Crystal record: Al3SiCP2N (Cm)

Al3SiCP2N was derived from Ga3SiCN3 (Pm) by replacing 66.7% of the N by P in an ordered pattern, then replacing Ga by Al, then rearranging the N and P atoms into a pattern of space group Cm.

Structure relaxed by HSE06 in the program VASP. Relaxed separately: r2SCAN (VASP).

Computing times, on virtual CPUs of a shared Intel Xeon server
Method | k-points | One run
HSE06 (VASP) | 3×3×3 | 9.3 min on 16 CPUs
r2SCAN (VASP) | 6×6×6 | 3.2 min on 8 CPUs
TASK (VASP) | 6×6×6 | 4.2 min on 4 CPUs
One run is the wall time to compute the 16-atom cell from scratch, at fixed geometry with those k-points, plus any analysis of its bands, orbitals and charges, which differs between methods. Semilocal runs correct the energies, forces and stresses of HSE06 (VASP) for a coarse k-mesh, and a single run's time leaves them out.

The formation energy's elemental references include diamond-cubic C and orthorhombic P. The HSE06 k-mesh is coarse, which can put its gap about 0.05 eV off.

data_Al3SiCP2N
_symmetry_space_group_name_H-M 'Cm'
_symmetry_Int_Tables_number 8
_cell_length_a 11.293
_cell_length_b 6.861
_cell_length_c 8.262
_cell_angle_alpha 90
_cell_angle_beta 132.91
_cell_angle_gamma 90
loop_
_atom_site_label
_atom_site_fract_x
_atom_site_fract_y
_atom_site_fract_z
C1 0.017 0.2547 0.6482
P1 0.4312 0.2448 0.9939
N1 0.6946 0 0.5136
P2 0.1812 0 0.5113
N2 0.7768 0 0.1979
P3 0.2945 0 0.1858
Si1 0.9828 0 0.4981
Si2 0.5282 0 0.5306
Al1 0.2214 0.2795 0.9866
Al2 0.3386 0.2721 0.6487
Al3 0.612 0 0.2152
Al4 0.0895 0 0.1752

Band gap (eV): HSE06 gives 0.68, r2SCAN gives 0.26
Formation energy (eV/atom): HSE06 gives −0.416, r2SCAN gives −0.474
Volume per atom (Å³): HSE06 gives 14.65, r2SCAN gives 14.73

In HSE06 the gap is direct in this ordered cell; the valence edge is mainly P p. Local-orbital WC in the program SIESTA disagrees on the band gap, giving 0.00 eV. PBEsol in the program VASP disagrees on the band gap, giving 0.00 eV.

At 0 K, the machine-learned potential MACE-MPA-0 finds no imaginary vibration at the zone centre. In HSE06 another ordering, of space group Pm, lies 167 meV/atom lower.